Tetragonal Li2AgBiS4 from first principles

Li2AgBiS4 was modelled from Li2AgAsS4 (I-42m) by replacing As by Bi.

How was it computed?
r2SCAN: meta-GGA DFT (our DFT code), gave the structure
HSE06: hybrid DFT (VASP), at the r2SCAN geometry
PBEsol: plane-wave DFT (our DFT code), relaxed for itself

Computing times, on virtual CPUs of a shared AMD EPYC server
Method | k-points | One run
r2SCAN (our DFT code) | 6×6×6 | 62 s on 1 CPU
PBEsol (our DFT code) | 6×6×6 | 42 s on 1 CPU
r2SCAN+D4 (our DFT code) | 6×6×6 | 40 s on 1 CPU
DD-RSH-CAM (VASP) | 4×4×4 | not given
HSE06 (VASP) | 3×3×3 | not given
RPA@r2SCAN (VASP) | n/a | not given
One run is the wall time to compute the 8-atom cell from scratch, at fixed geometry with those k-points, plus any analysis of its bands, orbitals and charges, which differs between methods. One run of DD-RSH-CAM (VASP) leaves out the run for its permittivity. Semilocal runs correct the energies, forces and stresses of HSE06 (VASP) for a coarse k-mesh, and a single run's time leaves them out. The RPA's time for a cell covers about twenty starts of its program, on the primitive cell and several k-meshes, which count as one run.

Spin-orbit coupling is left out of the properties listed below, though the crystal holds Bi. The formation energy's elemental references include the S8 molecule. The HSE06 k-mesh is coarse, which can put its gap about 0.05 eV off.

Where are the atoms?
The crystal is tetragonal (I-42m). Its primitive cell in extended XYZ format, in Å:
8
Lattice="2.8986 5.4923 -2.8986 -2.8986 5.4923 2.8986 2.8986 -5.4923 2.8986" pbc="T T T"
Li 0 2.746 2.899
Li 2.899 2.746 0
S -1.42 4.033 1.42
S 1.478 1.459 1.478
S 1.42 4.033 -1.42
S 1.42 6.952 1.42
Bi 0 5.492 0
Ag 0 0 0

Li has 4 S at 2.42 Å; Ag has 4 S at 2.55 Å; Bi has 4 S at 2.48 Å.

What does the calculation predict?
Band gap (eV): r2SCAN gives 0.69, HSE06 gives 1.37, PBEsol gives 0.35
Formation energy (eV/atom): r2SCAN gives −0.624, PBEsol gives −0.508
Volume per atom (Å³): r2SCAN gives 23.07, PBEsol gives 22.38
Bulk modulus (GPa): PBEsol gives 38
Harmonic-mean electron mass (m_e): r2SCAN gives 0.392, HSE06 gives 0.463, PBEsol gives 0.290
Harmonic-mean hole mass (m_e): r2SCAN gives 0.67, HSE06 gives 0.71, PBEsol gives 0.31

In r2SCAN the gap is indirect; the valence edge is mainly S p; the conduction edge is mainly S p.

What is known of its stability?
At 0 K, r2SCAN finds no imaginary vibration at the zone centre. The RPA's numerical error is about 5 meV per atom in a crystal with a clear gap and 15 in one without, or at times three times that, so it doesn't resolve smaller differences. In RPA@r2SCAN (VASP), at the r2SCAN geometry, this crystal's formation energy from the elements is −0.658 eV/atom.